Nd2Co3Al5 (Ibam)

The starting structure is that of Sm2Ir3Ge5 (Ibam), with Sm replaced by Nd, Ir replaced by Co, and Ge replaced by Al.

VASP relaxed the atoms and the lattice in PBE, with PBE PAW potentials (Al, Co, Nd_3), a 520 eV cutoff, Gaussian smearing of 0.1 eV and 5×5×5 k-points along the computed cell's own vectors. The spins are collinear and spin–orbit coupling is left out, so no moment has an orbital part. An atom's moment is the part within a sphere round it, so the atoms' moments needn't add up to the cell's.

Computing times, on virtual CPUs of a shared Intel Xeon server
Method | k-points | Work | Runs | Total CPU time
PBE (VASP) | 5×5×5 | 1 cell of 20 atoms, relaxed | 4 | 4.2 h
A total includes any relaxation, mostly from another method's geometry, and further runs for band edges, spin states, other properties or references, whose cells and meshes can differ.

The 4f electrons of Nd are frozen in the core, as in Nd³⁺, so no computed moment includes theirs. By Hund's rules the free ion has 3.27 μB, from spin and orbit together, and a crystal's field can lower that. The PBE formation energy is against the pure elements, each relaxed by the same method, and has no fitted corrections. In a test on known compounds, such values lay typically 0.05 eV per atom from measured enthalpies, and over 0.18 in one case of ten. It doesn't show whether the crystal is stable against other compounds.

The crystal is orthorhombic (Ibam). Its 20-atom cell in POSCAR format:
Nd2Co3Al5
1.0
-4.9708 6.2693 2.7936
4.9708 -6.2693 2.7936
4.9708 6.2693 -2.7936
Al Co Nd
10 6 4
Direct
0.25 0.75 0.5
0.75 0.25 0.5
0.0468 0.25 0.7968
0.4532 0.25 0.2032
0.9532 0.75 0.2032
0.5468 0.75 0.7968
0.5802 0.3245 0.9047
0.4198 0.6755 0.0953
0.9198 0.8245 0.7443
0.0802 0.1755 0.2557
0.851 0.5879 0.4389
0.149 0.4121 0.5611
0.25 0.25 0
0.75 0.75 0
0.649 0.0879 0.7369
0.351 0.9121 0.2631
0.8534 0.2808 0.1341
0.1466 0.7192 0.8659
0.6466 0.7808 0.4274
0.3534 0.2192 0.5726

Spin moments in μB, without the 4f electrons of Nd, in the same order of atoms:
PBE: 0.00 0.00 0.00 0.00 0.00 0.00 0.00 0.00 0.00 0.00 0.00 0.00 0.00 0.00 0.00 0.00 0.00 0.00 0.00 0.00

Net spin moment of the 20-atom cell, without the 4f electrons of Nd: PBE gives 0.00 μB
Formation energy: PBE gives −0.423 eV/atom
Volume: PBE gives 17.41 Å³ per atom

In PBE the state given has no atom with a moment of 0.1 μB or more, and no gap or one of under 0.1 eV. Its spins started with sizes of 2.5 μB on Co. The crystal was first relaxed from a start with parallel spins, and two other patterns of signs were then tried at that geometry. Both ended with much the same moments as the first. An order that wasn't tried may lie lower. The relaxation kept the symmetry of the atoms and their starting spins. Any distortions of under 0.02 Å were then averaged out.